Relaxed structures: Sn4H8N2S2

Biaxial strain was applied to Sn4H8N2S2 in the (001) plane. Positive strain is tensile. The atoms and the rest of the lattice relaxed, so that the only stress is the imposed one.

Sn4H8N2S2 (C2/c), -2% biaxial strain in the (001) plane, relaxed in r2SCAN+rVV10:
{"group": "C2/c", "cell": {"a": 13.986, "b": 5.437, "c": 13.442, "beta": 98.28}, "sites": [["H", "8f", 0.0641, 0.2086, 0.0181], ["H", "8f", 0.0723, 0.2717, 0.201], ["H", "8f", 0.1314, 0.2012, 0.4093], ["H", "8f", 0.167, 0.3537, 0.5828], ["N", "8f", 0.0178, 0.1771, 0.702], ["S", "8f", 0.2219, 0.3461, 0.8484], ["Sn", "8f", 0.0951, 0.099, 0.907], ["Sn", "8f", 0.1223, 0.4446, 0.6884]]}

Sn4H8N2S2 (C2/c), -2% biaxial strain in the (001) plane, relaxed in rVV10:
{"group": "C2/c", "cell": {"a": 14.202, "b": 5.306, "c": 13.694, "beta": 99.62}, "sites": [["H", "8f", 0.0617, 0.2189, 0.0173], ["H", "8f", 0.0729, 0.2535, 0.1985], ["H", "8f", 0.1342, 0.2131, 0.4185], ["H", "8f", 0.1657, 0.3404, 0.5864], ["N", "8f", 0.0176, 0.1638, 0.7034], ["S", "8f", 0.2223, 0.3518, 0.8517], ["Sn", "8f", 0.0964, 0.0974, 0.9106], ["Sn", "8f", 0.1216, 0.4482, 0.6888]]}

Sn4H8N2S2 (C2/c), -1% biaxial strain in the (001) plane, relaxed in r2SCAN+rVV10:
{"group": "C2/c", "cell": {"a": 14.128, "b": 5.492, "c": 13.391, "beta": 98.52}, "sites": [["H", "8f", 0.0653, 0.2046, 0.0194], ["H", "8f", 0.0736, 0.2751, 0.2011], ["H", "8f", 0.1299, 0.1986, 0.4077], ["H", "8f", 0.1666, 0.3549, 0.5828], ["N", "8f", 0.0173, 0.1802, 0.7017], ["S", "8f", 0.221, 0.3435, 0.8489], ["Sn", "8f", 0.0951, 0.0994, 0.9071], ["Sn", "8f", 0.1217, 0.4423, 0.6886]]}

Sn4H8N2S2 (C2/c), -1% biaxial strain in the (001) plane, relaxed in rVV10:
{"group": "C2/c", "cell": {"a": 14.347, "b": 5.36, "c": 13.637, "beta": 99.89}, "sites": [["H", "8f", 0.0637, 0.2119, 0.0188], ["H", "8f", 0.0741, 0.2591, 0.1984], ["H", "8f", 0.1331, 0.2124, 0.4161], ["H", "8f", 0.1648, 0.3409, 0.5858], ["N", "8f", 0.017, 0.1657, 0.703], ["S", "8f", 0.2215, 0.3476, 0.8519], ["Sn", "8f", 0.0967, 0.0958, 0.9105], ["Sn", "8f", 0.1208, 0.4441, 0.6888]]}

Sn4H8N2S2 (C2/c), +1% biaxial strain in the (001) plane, relaxed in r2SCAN+rVV10:
{"group": "C2/c", "cell": {"a": 14.411, "b": 5.603, "c": 13.313, "beta": 99.42}, "sites": [["H", "8f", 0.0676, 0.1977, 0.0217], ["H", "8f", 0.0761, 0.2843, 0.2015], ["H", "8f", 0.1277, 0.1945, 0.4063], ["H", "8f", 0.1646, 0.3523, 0.5835], ["N", "8f", 0.0161, 0.1829, 0.7012], ["S", "8f", 0.2193, 0.3359, 0.8506], ["Sn", "8f", 0.0955, 0.0988, 0.9081], ["Sn", "8f", 0.1201, 0.435, 0.6894]]}

Sn4H8N2S2 (C2/c), +1% biaxial strain in the (001) plane, relaxed in rVV10:
{"group": "C2/c", "cell": {"a": 14.636, "b": 5.468, "c": 13.536, "beta": 100.55}, "sites": [["H", "8f", 0.0669, 0.2011, 0.0216], ["H", "8f", 0.0762, 0.2689, 0.1986], ["H", "8f", 0.1308, 0.2095, 0.4126], ["H", "8f", 0.1629, 0.3421, 0.5852], ["N", "8f", 0.0159, 0.1701, 0.7024], ["S", "8f", 0.2199, 0.3406, 0.8528], ["Sn", "8f", 0.0973, 0.0942, 0.9109], ["Sn", "8f", 0.1193, 0.4374, 0.6891]]}

Sn4H8N2S2 (C2/c), +2% biaxial strain in the (001) plane, relaxed in r2SCAN+rVV10:
{"group": "C2/c", "cell": {"a": 14.553, "b": 5.658, "c": 13.277, "beta": 99.83}, "sites": [["H", "8f", 0.0688, 0.1941, 0.0229], ["H", "8f", 0.0771, 0.2888, 0.2016], ["H", "8f", 0.1264, 0.1925, 0.4052], ["H", "8f", 0.1634, 0.3515, 0.5837], ["N", "8f", 0.0155, 0.1845, 0.701], ["S", "8f", 0.2184, 0.3322, 0.8513], ["Sn", "8f", 0.0956, 0.0985, 0.9085], ["Sn", "8f", 0.1193, 0.4317, 0.6897]]}

Sn4H8N2S2 (C2/c), +2% biaxial strain in the (001) plane, relaxed in rVV10:
{"group": "C2/c", "cell": {"a": 14.781, "b": 5.523, "c": 13.489, "beta": 100.95}, "sites": [["H", "8f", 0.0684, 0.1961, 0.023], ["H", "8f", 0.0772, 0.2739, 0.1986], ["H", "8f", 0.1297, 0.2079, 0.4113], ["H", "8f", 0.1618, 0.342, 0.5851], ["N", "8f", 0.0153, 0.1717, 0.7021], ["S", "8f", 0.219, 0.3368, 0.8535], ["Sn", "8f", 0.0975, 0.0934, 0.9112], ["Sn", "8f", 0.1185, 0.4339, 0.6893]]}

Sn4H8N2S2 (C2/c), +2% biaxial strain in the (001) plane, other dimensions held, relaxed in r2SCAN+rVV10:
{"group": "C2/c", "cell": {"a": 14.555, "b": 5.658, "c": 13.357, "beta": 99.08}, "sites": [["H", "8f", 0.0681, 0.1959, 0.0209], ["H", "8f", 0.0776, 0.288, 0.2015], ["H", "8f", 0.1246, 0.1919, 0.4037], ["H", "8f", 0.1644, 0.3524, 0.5837], ["N", "8f", 0.0159, 0.186, 0.7012], ["S", "8f", 0.2177, 0.3322, 0.8493], ["Sn", "8f", 0.0944, 0.0996, 0.9067], ["Sn", "8f", 0.1199, 0.4327, 0.6895]]}

Sn4H8N2S2 (C2/c), +2% biaxial strain in the (001) plane, other dimensions held, relaxed in rVV10:
{"group": "C2/c", "cell": {"a": 14.781, "b": 5.523, "c": 13.584, "beta": 100.41}, "sites": [["H", "8f", 0.0682, 0.1977, 0.0211], ["H", "8f", 0.0774, 0.2747, 0.1981], ["H", "8f", 0.1286, 0.208, 0.4102], ["H", "8f", 0.1624, 0.3405, 0.5854], ["N", "8f", 0.0156, 0.171, 0.7024], ["S", "8f", 0.2185, 0.3359, 0.8516], ["Sn", "8f", 0.0966, 0.0936, 0.9096], ["Sn", "8f", 0.1189, 0.4331, 0.6891]]}
